Relaxed structures: VIr3

In VIr3, every Ir atom was replaced by Cu, Zn or Ru. Each began in the structure of VIr3, and the atoms and the lattice relaxed within its symmetry.

VIr3 (Pm-3m), relaxed in LDA (Quantum ESPRESSO):
{"group": "Pm-3m", "cell": {"a": 3.773}, "sites": [["Ir", "3c", 0, 0.5, 0.5], ["V", "1a", 0, 0, 0]]}

VCu3 (Pm-3m), spin-polarized, relaxed in LDA (Quantum ESPRESSO):
{"group": "Pm-3m", "cell": {"a": 3.615}, "sites": [["Cu", "3c", 0, 0.5, 0.5], ["V", "1a", 0, 0, 0]]}

VCu3 (Pm-3m), spin-polarized, relaxed in TM (VASP):
{"group": "Pm-3m", "cell": {"a": 3.669}, "sites": [["Cu", "3c", 0, 0.5, 0.5], ["V", "1a", 0, 0, 0]]}

VZn3 (Pm-3m), relaxed in TM (VASP):
{"group": "Pm-3m", "cell": {"a": 3.765}, "sites": [["V", "1a", 0, 0, 0], ["Zn", "3c", 0, 0.5, 0.5]]}

VRu3 (Pm-3m), relaxed in LDA (Quantum ESPRESSO):
{"group": "Pm-3m", "cell": {"a": 3.733}, "sites": [["Ru", "3c", 0, 0.5, 0.5], ["V", "1a", 0, 0, 0]]}

VRu3 (Pm-3m), relaxed in TM (VASP):
{"group": "Pm-3m", "cell": {"a": 3.779}, "sites": [["Ru", "3c", 0, 0.5, 0.5], ["V", "1a", 0, 0, 0]]}

VCu3 (Pm-3m), held on the lattice of VIr3, spin-polarized, relaxed in r2SCAN (our DFT code):
{"group": "Pm-3m", "cell": {"a": 3.809}, "sites": [["Cu", "3c", 0, 0.5, 0.5], ["V", "1a", 0, 0, 0]]}

VCu3 (Pm-3m), held on the lattice of VIr3, spin-polarized, relaxed in LDA (Quantum ESPRESSO):
{"group": "Pm-3m", "cell": {"a": 3.773}, "sites": [["Cu", "3c", 0, 0.5, 0.5], ["V", "1a", 0, 0, 0]]}

VCu3 (Pm-3m), held on the lattice of VIr3, spin-polarized, relaxed in TM (VASP):
{"group": "Pm-3m", "cell": {"a": 3.802}, "sites": [["Cu", "3c", 0, 0.5, 0.5], ["V", "1a", 0, 0, 0]]}
